Relaxed structures: Yb

The crystal structure of Yb was changed from bcc to hcp or fcc. The composition was held, and the atoms and the lattice relaxed within each structure's symmetry.

Yb (Im-3m), unstable to distortion according to a learned potential, relaxed in PBE (ABINIT) (doubtful):
{"group": "Im-3m", "cell": {"a": 4.064}, "sites": [["Yb", "2a", 0, 0, 0]]}

Yb (P63/mmc), relaxed in PBE (ABINIT) (doubtful):
{"group": "P6_3/mmc", "cell": {"a": 3.638, "c": 5.97}, "sites": [["Yb", "2c", "1/3", "2/3", 0.25]]}

Yb (Fm-3m), relaxed in PBE (ABINIT) (doubtful):
{"group": "Fm-3m", "cell": {"a": 5.176}, "sites": [["Yb", "4a", 0, 0, 0]]}
